Relaxed structures: Sr3CaAg8

Hydrostatic pressure was applied to Sr3CaAg8. The atoms and the lattice relaxed at each pressure.

Sr3CaAg8 (C2), at 0.5 GPa, relaxed in r2SCAN (VASP):
{"group": "C2", "cell": {"a": 8.944, "b": 8.191, "c": 8.964, "beta": 115.54}, "sites": [["Ag", "4c", 0.0973, 0.4621, 0.4006], ["Ag", "4c", 0.0986, 0.9616, 0.904], ["Ag", "4c", 0.1519, 0.2874, 0.851], ["Ag", "4c", 0.1543, 0.7866, 0.342], ["Ca", "2a", 0, 0.5825, 0], ["Sr", "2b", 0, 0.0778, 0.5], ["Sr", "4c", 0.2492, 0.6721, 0.7514]]}

Sr3CaAg8 (C2), at 0.5 GPa, relaxed in PBEsol (VASP):
{"group": "C2", "cell": {"a": 8.821, "b": 8.098, "c": 8.827, "beta": 115.21}, "sites": [["Ag", "4c", 0.0966, 0.4624, 0.4013], ["Ag", "4c", 0.098, 0.9618, 0.9045], ["Ag", "4c", 0.152, 0.2873, 0.8506], ["Ag", "4c", 0.155, 0.7864, 0.3415], ["Ca", "2a", 0, 0.5819, 0], ["Sr", "2b", 0, 0.0768, 0.5], ["Sr", "4c", 0.2492, 0.6729, 0.751]]}

Sr3CaAg8 (C2), at 1 GPa, relaxed in r2SCAN (VASP):
{"group": "C2", "cell": {"a": 8.907, "b": 8.172, "c": 8.925, "beta": 115.41}, "sites": [["Ag", "4c", 0.0972, 0.4622, 0.4006], ["Ag", "4c", 0.0986, 0.9617, 0.904], ["Ag", "4c", 0.1518, 0.2874, 0.8511], ["Ag", "4c", 0.1544, 0.7865, 0.342], ["Ca", "2a", 0, 0.5821, 0], ["Sr", "2b", 0, 0.0774, 0.5], ["Sr", "4c", 0.2492, 0.6724, 0.7513]]}

Sr3CaAg8 (C2), at 1 GPa, relaxed in PBEsol (VASP):
{"group": "C2", "cell": {"a": 8.786, "b": 8.08, "c": 8.791, "beta": 115.1}, "sites": [["Ag", "4c", 0.0966, 0.4624, 0.4012], ["Ag", "4c", 0.0981, 0.9618, 0.9045], ["Ag", "4c", 0.1518, 0.2873, 0.8508], ["Ag", "4c", 0.155, 0.7864, 0.3415], ["Ca", "2a", 0, 0.5816, 0], ["Sr", "2b", 0, 0.0765, 0.5], ["Sr", "4c", 0.2491, 0.6731, 0.7509]]}

Sr3CaAg8 (C2), at 2 GPa, relaxed in r2SCAN (VASP):
{"group": "C2", "cell": {"a": 8.84, "b": 8.135, "c": 8.855, "beta": 115.19}, "sites": [["Ag", "4c", 0.0972, 0.4623, 0.4006], ["Ag", "4c", 0.0986, 0.9617, 0.904], ["Ag", "4c", 0.1515, 0.2874, 0.8512], ["Ag", "4c", 0.1545, 0.7865, 0.3419], ["Ca", "2a", 0, 0.5813, 0], ["Sr", "2b", 0, 0.0767, 0.5], ["Sr", "4c", 0.249, 0.673, 0.7511]]}

Sr3CaAg8 (C2), at 2 GPa, relaxed in PBEsol (VASP):
{"group": "C2", "cell": {"a": 8.722, "b": 8.047, "c": 8.725, "beta": 114.89}, "sites": [["Ag", "4c", 0.0968, 0.4625, 0.401], ["Ag", "4c", 0.0984, 0.9619, 0.9043], ["Ag", "4c", 0.1514, 0.2873, 0.8511], ["Ag", "4c", 0.1551, 0.7864, 0.3415], ["Ca", "2a", 0, 0.581, 0], ["Sr", "2b", 0, 0.076, 0.5], ["Sr", "4c", 0.2489, 0.6734, 0.7506]]}
